Relaxed structures: RuCoAl2

Hydrostatic pressure was applied to RuCoAl2. The atoms and the lattice relaxed at each pressure.

RuCoAl2 (P4/mmm), at 3 GPa, relaxed in PBEsol (VASP):
{"group": "P4/mmm", "cell": {"a": 2.897, "c": 5.775}, "sites": [["Al", "2g", 0, 0, 0.2589], ["Co", "1d", 0.5, 0.5, 0.5], ["Ru", "1c", 0.5, 0.5, 0]]}

RuCoAl2 (P4/mmm), at 6 GPa, relaxed in PBEsol (VASP):
{"group": "P4/mmm", "cell": {"a": 2.883, "c": 5.751}, "sites": [["Al", "2g", 0, 0, 0.2594], ["Co", "1d", 0.5, 0.5, 0.5], ["Ru", "1c", 0.5, 0.5, 0]]}

RuCoAl2 (P4/mmm), at 9 GPa, relaxed in PBEsol (VASP):
{"group": "P4/mmm", "cell": {"a": 2.87, "c": 5.729}, "sites": [["Al", "2g", 0, 0, 0.2598], ["Co", "1d", 0.5, 0.5, 0.5], ["Ru", "1c", 0.5, 0.5, 0]]}
